In2Al2P3Sb (R3m)

In2Al2P3Sb was modelled from Ga2Al2P3Sb (R3m; itself made from AlP by substitution) by replacing Ga by In.

We optimised the atoms and lattice with plane-wave r2SCAN in our DFT code, keeping the symmetry. For comparison we relaxed it with the hybrid HSE06 (our DFT code) and PBEsol (our DFT code).

Computing times, on virtual CPUs of a shared AMD EPYC server
Method | k-points | One run
r2SCAN (our DFT code) | 8×8×8 | 1.7 min on 1 CPU
r2SCAN (VASP) | 8×8×8 | not given
PBEsol (our DFT code) | 8×8×8 | 56 s on 1 CPU
r2SCAN+rVV10 (VASP) | 8×8×8 | not given
mBEEF (VASP) | 8×8×8 | not given
r2SCANh (our DFT code) | 4×4×4 | 77 s on 2 CPUs
HSE06 (our DFT code) | 8×8×8 | 49 s on 12 CPUs
One run is the wall time to compute the 8-atom cell from scratch, at fixed geometry with those k-points, plus any analysis of its bands, orbitals and charges, which differs between methods. Semilocal runs correct the energies, forces and stresses of r2SCANh (our DFT code) for a coarse k-mesh, and a single run's time leaves them out.

Spin-orbit coupling is left out of the properties listed below, though the crystal holds Sb. The formation energy's elemental references include orthorhombic P.

Property | Method and value
Band gap (eV) | r2SCAN gives 0.86, HSE06 gives 1.14, PBEsol gives 0.40
Formation energy (eV/atom) | r2SCAN gives −0.419, HSE06 gives −0.401, PBEsol gives −0.260
Volume per atom (Å³) | r2SCAN gives 25.21, HSE06 gives 25.13, PBEsol gives 24.92
Bulk modulus (GPa) | HSE06 gives 69, PBEsol gives 66

In r2SCAN the gap is direct; the valence edge is mainly Sb p; the conduction edge is mainly In s and P s. The tight-binding model GFN1-xTB has no result, as it failed a test of convergence.

At 0 K, r2SCAN finds no imaginary vibration at the zone centre.

data_In2Al2P3Sb
_symmetry_space_group_name_H-M 'R3m'
_symmetry_Int_Tables_number 160
_cell_length_a 4.147
_cell_length_b 4.147
_cell_length_c 40.621
_cell_angle_alpha 90
_cell_angle_beta 90
_cell_angle_gamma 120
loop_
_atom_site_label
_atom_site_fract_x
_atom_site_fract_y
_atom_site_fract_z
Al1 0 0 0.5002
Al2 0 0 0.2421
P1 0 0 0.6912
P2 0 0 0.4422
P3 0 0 0.1836
In1 0 0 0.0029
In2 0 0 0.754
Sb1 0 0 0.9337